Trigonal Sc4IrPtGa2 from first principles

The starting structure is that of Sc2IrGa (Fm-3m), with half of the Ir replaced by Pt in one ordered arrangement.

Method
We optimised the atoms and lattice with plane-wave PBEsol in Quantum ESPRESSO, keeping the symmetry. For comparison we relaxed it with the machine-learned potential PET-OMat-S.

Computing times, on virtual CPUs of a shared server
Method | k-points | One run
PBEsol (Quantum ESPRESSO) | 9×9×9 | 3.5 min on 8 CPUs
PET-OMat-S | n/a | under 1 s on 1 CPU
One run is the wall time to compute the 8-atom cell from scratch, at fixed geometry with those k-points, plus any analysis of its bands, orbitals and charges, which differs between methods.

A machine-learned potential finds that this structure, once disturbed, distorts and gains at least 9 meV per atom. The density of states is a broadened average over interpolated bands, and can be 20% or more from the value at the Fermi level itself. The k-mesh alone can make changes of about 3% in the density of states, so its trend here is hardly resolved.

Properties
Property | PBEsol | PET-OMat-S
Formation energy (eV/atom) | −0.865 | −0.851
Volume per atom (Å³) | 17.45 | 18.20
Bulk modulus (GPa) | n/a | 111
Density of states at E_F (states/eV per atom) | 0.49 | n/a

It has no band gap in PBEsol.

Stability
At 0 K, PET-OMat-S finds it unstable, with imaginary vibration in a supercell of 64 atoms (down to 35i cm⁻¹).

Structure
The crystal is trigonal (R-3m). Its primitive cell in fractional coordinates:
a, b, c = 4.621, 4.621, 8.004 Å; α, β, γ = 90°, 106.78°, 120°
Sc 0.248 0.124 0.372
Sc 0.7483 0.3742 0.1225
Sc 0.2517 0.6258 0.8775
Sc 0.752 0.876 0.628
Ga 0.4998 0.7499 0.2497
Ga 0.5002 0.2501 0.7503
Ir 0 0 0
Pt 0 0.5 0.5